Relaxed structures: Sc3GaAl4N8

In Sc3GaAl4N8, every Ga atom was replaced by Y or In. Each began in the structure of Sc3GaAl4N8, and the atoms and the lattice relaxed within its symmetry.

Sc3InAl4N8 (R-3m), held on the lattice of Sc3GaAl4N8, relaxed in PBE (VASP):
{"group": "R-3m", "cell": {"a": 6.049, "c": 14.828}, "sites": [["Al", "3b", 0, 0, 0.5], ["Al", "9d", 0, 0.5, 0.5], ["In", "3a", 0, 0, 0], ["N", "6c", 0, 0, 0.2446], ["N", "18h", 0.0037, 0.5019, 0.2406], ["Sc", "9e", 0, 0.5, 0]]}
